Computed properties of Ga2SeS4 (C2/m)

This crystal was built from Ga2Se5 (C2/m) by replacing 80% of the Se by S in an ordered pattern.

How was it computed?
r2SCAN+D3(BJ): meta-GGA DFT (our DFT code), gave the structure
HSE06+D3(BJ): hybrid DFT (our DFT code), relaxed for itself

Computing times, on virtual CPUs of a shared AMD EPYC server
Method | k-points | One run
r2SCAN+D3(BJ) (our DFT code) | 7×7×7 | 64 s on 1 CPU
r2SCAN+D3(BJ) (GPAW) | 7×7×7 | not given
rMGGAC (VASP) | 7×7×7 | not given
HSE06+D3(BJ) (our DFT code) | 4×4×4 | 61 s on 1 CPU
One run is the wall time to compute the 7-atom cell from scratch, at fixed geometry with those k-points, plus any analysis of its bands, orbitals and charges, which differs between methods. Semilocal runs correct the energies, forces and stresses of HSE06+D3(BJ) (our DFT code) for a coarse k-mesh, and a single run's time leaves them out.

A machine-learned potential finds that this structure, once disturbed, distorts and gains at least 11 meV per atom. The formation energy's elemental references include the S8 molecule. HSE06+D3(BJ) (our DFT code): In tests on layered crystals, this functional made a layer's own lattice about 1% too small, and put the layers about 3% too close. The HSE06+D3(BJ) k-mesh is coarse, which can put its gap about 0.05 eV off.

Where are the atoms?
The crystal is monoclinic (C2/m). Its primitive cell in JSON:
{"lattice_angstrom": [[0.0, -3.617, 0.0], [-5.9706, 1.8085, 0.0312], [-0.8726, 1.8085, -7.1554]], "species": ["Ga", "Ga", "Se", "S", "S", "S", "S"], "fractional": [[0.6199, 0.8444, 0.3954], [0.3801, 0.1556, 0.6046], [0.0, 0.0, 0.0], [0.8227, 0.2379, 0.4075], [0.1773, 0.7621, 0.5925], [0.5805, 0.2793, 0.8817], [0.4195, 0.7207, 0.1183]]}

What is known of its stability?
At 0 K, r2SCAN+D3(BJ) finds it unstable, with imaginary vibration at the zone centre (down to 118i cm⁻¹).

What does the calculation predict?
Property | Method and value
Band gap (eV) | r2SCAN+D3(BJ) gives 1.66, HSE06+D3(BJ) gives 2.26
Formation energy (eV/atom) | r2SCAN+D3(BJ) gives −0.572, HSE06+D3(BJ) gives −0.585
Volume per atom (Å³) | r2SCAN+D3(BJ) gives 22.09, HSE06+D3(BJ) gives 21.00
Bulk modulus (GPa) | HSE06+D3(BJ) gives 27

In r2SCAN+D3(BJ) the gap is indirect; the valence edge is mainly Se p and S p; the conduction edge is mainly Se p and S p.